Relaxed structures from a DFT study of As on Ba's site in BaTiO3 (P4mm)

They can include metastable forms and reference structures, such as a clean host or a free molecule. Learned potentials proposed many of the starting structures, and made any amorphous part.

A periodic cell (AsBa11O36Ti12, charge +2, net moment 1 μB), relaxed in DD-RSH-CAM:
60
Lattice="-3.972 -7.944 -4.1134 3.972 -7.944 4.1134 -7.944 3.972 4.1134" pbc="T T T"
Ti -5.84 -6.04 -2.222
O -1.935 -11.957 -1.983
O -3.944 -9.962 -1.99
O -5.972 -7.923 -1.989
O -1.941 -7.945 -2
O -7.977 -5.916 -1.978
O -3.946 -5.92 -1.998
O -1.931 -3.918 -1.998
Ba -3.968 -7.943 -0.075
Ba -0.025 -11.928 -0.02
Ba -7.933 -3.992 -0.02
Ba -3.995 -3.996 -0.023
Ba -0.029 -3.973 -0.021
O -9.881 -6.015 0.147
O -1.986 -5.979 0.144
O -2.027 -2.028 0.116
O -2.023 -13.85 0.153
O -1.991 -9.919 0.177
O -5.956 -5.98 0.171
O -5.958 -1.968 0.158
O -5.969 -9.948 0.262
Ti -1.983 -9.967 1.946
Ti -2.061 -6.001 1.918
Ti -10.022 -5.884 1.886
Ti -6.039 -5.931 1.94
Ti -9.945 -2.075 1.891
Ti -5.989 -2.018 1.927
Ti -1.972 -1.97 1.857
Ti 1.889 -10.044 1.979
Ti -5.841 -9.812 2.022
Ti 1.872 -5.843 1.984
O -1.952 -11.857 2.127
O -3.991 -9.967 2.144
O 0.044 -9.874 2.114
O -1.986 -7.932 2.139
O -7.894 -5.954 2.129
O -3.94 -5.968 2.111
O 0.055 -6.007 2.123
O -5.943 -3.967 2.097
O -1.96 -3.97 2.098
O -7.91 -1.994 2.124
O -3.955 -1.965 2.1
O -5.995 0.034 2.133
O -5.993 -7.976 2.154
O -6.216 -11.919 2.33
O -7.927 -10.198 2.324
Ba -3.942 -3.951 3.892
Ba -3.941 -7.916 4.095
Ba 0.026 -7.949 4.093
Ba -7.952 -3.972 4.071
Ba -0.018 -3.963 4.072
Ba -3.951 -0.025 4.072
O -5.888 -9.881 4.264
O -5.915 -5.92 4.316
O -1.999 -5.924 4.345
O -5.916 -2.014 4.32
Ti -1.85 -6.067 6.12
O -3.967 -5.684 6.425
O -5.675 -3.962 6.428
As -3.967 -3.974 7.02

A periodic cell (AsBa11O36Ti12, charge +1), relaxed in DD-RSH-CAM:
60
Lattice="-3.972 -7.944 -4.1134 3.972 -7.944 4.1134 -7.944 3.972 4.1134" pbc="T T T"
Ti -5.883 -6.062 -2.219
O -3.917 -9.935 -1.963
O -5.97 -7.879 -1.958
O -1.959 -7.922 -2.009
O -3.955 -5.918 -2.008
O -1.991 -3.971 -2.034
Ba -0.06 -7.949 -0.055
Ba -7.968 -4.009 -0.066
O -5.963 -9.923 0.02
Ba -4.007 -7.958 -0.018
Ba -4.022 -4.01 0.017
Ba -0.054 -4.021 -0.017
O -1.791 -1.792 0.048
O -2.01 -13.885 0.128
O -1.986 -9.927 0.147
O -9.933 -5.971 0.118
O -5.953 -5.935 0.148
O -1.998 -5.968 0.176
O -5.971 -1.982 0.151
Ti -10.041 -2.099 1.825
Ti 1.807 -10.113 1.893
Ti -2.089 -10.013 1.933
Ti -6.057 -6.032 1.939
Ti -10.057 -5.883 1.884
Ti -6.084 -2.052 1.938
O -5.934 -11.852 2.049
Ti -6.083 -10.044 2.015
O -7.889 -9.892 2.035
Ti -2.069 -6.047 1.956
O -1.982 -11.883 2.107
O -3.939 -9.915 2.094
O 0.027 -9.924 2.123
O -5.951 -7.894 2.095
O -1.981 -7.907 2.13
O 0.055 -5.995 2.134
O -7.922 -5.944 2.098
O -3.929 -5.932 2.127
O 1.983 -4.007 2.091
O -5.952 -3.909 2.123
O -1.959 -3.88 2.078
O -7.947 -1.989 2.075
O -3.881 -1.955 2.067
O -6.01 0.05 2.135
O -4.02 1.99 2.1
Ti -2.038 -2.024 2.189
O 2.155 -7.982 2.313
As 3.378 -8.531 3.526
Ba -8.015 -7.987 4.015
Ba -3.987 -7.976 4.037
Ba -0.044 -7.969 4.113
Ba -4.015 -3.997 4.073
Ba -0.02 -3.989 4.094
Ba -3.998 0.001 4.091
O -5.955 -9.916 4.167
O -5.975 -5.957 4.242
O -2.039 -5.955 4.309
O -5.979 -2.028 4.288
Ti -1.893 -6.015 6.102
Ti -6.038 -1.886 6.083
O -4.029 -5.789 6.425
